Relaxed structures: NbS2

The amount of Sb in NbS2 was varied, by putting it in place of one Nb atom in cells of 36, 21 and 12 atoms. In each cell the atoms and the lattice relaxed.

Sb substituting for Nb in NbS2 (R3m), 8.33% Sb, relaxed in r2SCAN+D3(BJ) (VASP):
36
Lattice="-6.7037 -1.9377 6.0616 1.6738 -6.7744 -6.0616 8.3768 0.9717 6.0593" pbc="T T T"
S 1.683 -4.875 -1.562
S 4.988 -4.81 -1.558
Nb 0.042 -5.832 0.011
Nb 3.35 -5.78 0.01
Nb 6.601 -5.78 0.009
Nb -3.288 -5.722 0.006
Nb -1.718 -3.004 0.006
Nb 1.725 -2.992 0.006
Nb 5.009 -2.892 0.006
S 3.308 -1.91 1.545
S -3.241 -7.679 1.557
S 0.028 -7.734 1.572
S -1.64 -4.862 1.582
S 1.682 -4.869 1.572
S 4.991 -4.808 1.567
S 8.261 -4.77 1.56
S 0 -2.066 1.557
S 1.54 -6.697 4.491
S 5.152 -6.699 4.489
S -0.044 -3.853 4.503
S 3.343 -3.891 4.534
S 6.741 -3.892 4.485
S -3.393 -3.849 4.52
S 8.378 -1.112 4.489
S -1.64 -0.958 4.5
S 1.692 -0.977 4.531
S 5.041 -0.95 4.534
Nb 1.602 -4.764 6.071
Nb -3.25 -1.935 6.068
Nb -0.023 -1.949 6.071
Nb 3.32 -1.917 6.074
S -0.044 -3.856 7.628
S 3.346 -3.899 7.597
S 1.692 -0.977 7.614
S 5.049 -0.949 7.597
Sb 1.686 -0.974 12.088

Sb substituting for Nb in NbS2 (R3m), 8.33% Sb, relaxed in rev-vdW-DF2 (VASP):
36
Lattice="-6.7012 -1.9363 6.0276 1.6737 -6.7715 -6.0276 8.3749 0.9699 6.0264" pbc="T T T"
S 1.688 -4.876 -1.576
S 4.979 -4.811 -1.57
Nb 0.048 -5.833 0.014
Nb 3.345 -5.789 0.011
Nb 6.602 -5.774 0.013
Nb -3.283 -5.729 0.009
Nb -1.707 -3 0.009
Nb 1.716 -2.99 0.007
Nb 5.008 -2.892 0.007
S -3.219 -7.666 1.576
S 0.032 -7.735 1.586
S -1.636 -4.861 1.594
S 1.687 -4.868 1.586
S 4.981 -4.808 1.579
S 8.232 -4.753 1.583
S 0.002 -2.087 1.576
S 3.31 -1.911 1.555
S 1.508 -6.676 4.433
S 5.178 -6.684 4.431
S 6.743 -3.893 4.442
S 8.377 -1.143 4.431
S 3.345 -3.888 4.493
S -3.388 -3.849 4.476
S -0.046 -3.843 4.458
S -1.635 -0.96 4.452
S 1.695 -0.979 4.479
S 5.04 -0.953 4.493
Nb 1.601 -4.766 6.04
Nb -3.254 -1.927 6.035
Nb -0.015 -1.938 6.039
Nb 3.319 -1.916 6.044
S 3.348 -3.898 7.575
S -0.047 -3.846 7.607
S 1.692 -0.977 7.603
S 5.049 -0.951 7.575
Sb 1.686 -0.973 12.005

Sb substituting for Nb in NbS2 (R3m), 14.3% Sb, relaxed in r2SCAN+D3(BJ) (VASP):
{"group": "R3", "cell": {"a": 8.926, "c": 18.187}, "sites": [["Nb", "9b", 0.0454, 0.8179, 0.6674], ["Nb", "9b", 0.1461, 0.44, 0.0005], ["S", "3a", 0, 0, 0.5799], ["S", "3a", 0, 0, 0.7548], ["S", "9b", 0.0393, 0.8003, 0.4186], ["S", "9b", 0.0396, 0.8001, 0.2488], ["S", "9b", 0.1254, 0.4093, 0.5803], ["S", "9b", 0.127, 0.4121, 0.7527], ["Sb", "3a", 0, 0, 0.9983]]}

Sb substituting for Nb in NbS2 (R3m), 14.3% Sb, relaxed in rev-vdW-DF2 (VASP):
{"group": "R3", "cell": {"a": 8.936, "c": 18.066}, "sites": [["Nb", "9b", 0.0454, 0.8169, 0.6678], ["Nb", "9b", 0.1454, 0.4394, 0.0007], ["S", "3a", 0, 0, 0.5793], ["S", "3a", 0, 0, 0.7562], ["S", "9b", 0.039, 0.8006, 0.4199], ["S", "9b", 0.0392, 0.8001, 0.2479], ["S", "9b", 0.1217, 0.4043, 0.5784], ["S", "9b", 0.1249, 0.4094, 0.754], ["Sb", "3a", 0, 0, 0.9964]]}

Sb substituting for Nb in NbS2 (R3m), 25% Sb, relaxed in r2SCAN+D3(BJ) (VASP):
{"group": "R3m", "cell": {"a": 6.883, "c": 18.104}, "sites": [["Nb", "9b", 0.1742, 0.3483, 0.3292], ["S", "3a", 0, 0, 0.2471], ["S", "3a", 0, 0, 0.4114], ["S", "9b", 0.0148, 0.5074, 0.2465], ["S", "9b", 0.0307, 0.5154, 0.4216], ["Sb", "3a", 0, 0, 0.0132]]}

Sb substituting for Nb in NbS2 (R3m), 25% Sb, relaxed in rev-vdW-DF2 (VASP):
{"group": "R3m", "cell": {"a": 6.887, "c": 17.945}, "sites": [["Nb", "9b", 0.0124, 0.5062, 0.0033], ["S", "3a", 0, 0, 0.5864], ["S", "3a", 0, 0, 0.7534], ["S", "9b", 0.1762, 0.3523, 0.0886], ["S", "9b", 0.1826, 0.3651, 0.9103], ["Sb", "3a", 0, 0, 0.9897]]}

Sb substituting for Nb in NbS2 (R3m), 25% Sb, relaxed in LDA (Quantum ESPRESSO):
{"group": "R3m", "cell": {"a": 6.794, "c": 17.317}, "sites": [["Nb", "9b", 0.1717, 0.3434, 0.3307], ["S", "3a", 0, 0, 0.2451], ["S", "3a", 0, 0, 0.4166], ["S", "9b", 0.0211, 0.5105, 0.2426], ["S", "9b", 0.0308, 0.5154, 0.4249], ["Sb", "3a", 0, 0, 0.0076]]}
